Relaxed structures: GeSb2Se2Te2

In GeSb2Se2Te2, every Sb atom was replaced by Sc or Bi. Each began in the structure of GeSb2Se2Te2, and the atoms and the lattice relaxed within its symmetry.

GeSb2Se2Te2 (R-3m), unstable to distortion according to a learned potential, relaxed in mBEEF (VASP):
{"group": "R-3m", "cell": {"a": 4.118, "c": 37.218}, "sites": [["Ge", "3a", 0, 0, 0], ["Sb", "6c", 0, 0, 0.1416], ["Se", "6c", 0, 0, 0.4307], ["Te", "6c", 0, 0, 0.2896]]}

GeSb2Se2Te2 (R-3m), unstable to distortion according to a learned potential, relaxed in LDA (CP2K):
{"group": "R-3m", "cell": {"a": 4.11, "c": 36.999}, "sites": [["Ge", "3a", 0, 0, 0], ["Sb", "6c", 0, 0, 0.141], ["Se", "6c", 0, 0, 0.431], ["Te", "6c", 0, 0, 0.2892]]}

GeSc2Se2Te2 (R-3m), unstable to distortion according to a learned potential, relaxed in mBEEF (VASP):
{"group": "R-3m", "cell": {"a": 3.867, "c": 50.779}, "sites": [["Ge", "3a", 0, 0, 0], ["Sc", "6c", 0, 0, 0.1351], ["Se", "6c", 0, 0, 0.4428], ["Te", "6c", 0, 0, 0.3005]]}

GeSc2Se2Te2 (R-3m), unstable to distortion according to a learned potential, relaxed in LDA (CP2K):
{"group": "R-3m", "cell": {"a": 3.774, "c": 45.991}, "sites": [["Ge", "3a", 0, 0, 0], ["Sc", "6c", 0, 0, 0.1338], ["Se", "6c", 0, 0, 0.4387], ["Te", "6c", 0, 0, 0.2962]]}

GeBi2Se2Te2 (R-3m), unstable to distortion according to a learned potential, relaxed in mBEEF (VASP):
{"group": "R-3m", "cell": {"a": 4.155, "c": 38.685}, "sites": [["Bi", "6c", 0, 0, 0.136], ["Ge", "3a", 0, 0, 0], ["Se", "6c", 0, 0, 0.4263], ["Te", "6c", 0, 0, 0.2921]]}

GeBi2Se2Te2 (R-3m), unstable to distortion according to a learned potential, relaxed in LDA (CP2K):
{"group": "R-3m", "cell": {"a": 4.138, "c": 38.561}, "sites": [["Bi", "6c", 0, 0, 0.1356], ["Ge", "3a", 0, 0, 0], ["Se", "6c", 0, 0, 0.4265], ["Te", "6c", 0, 0, 0.2917]]}
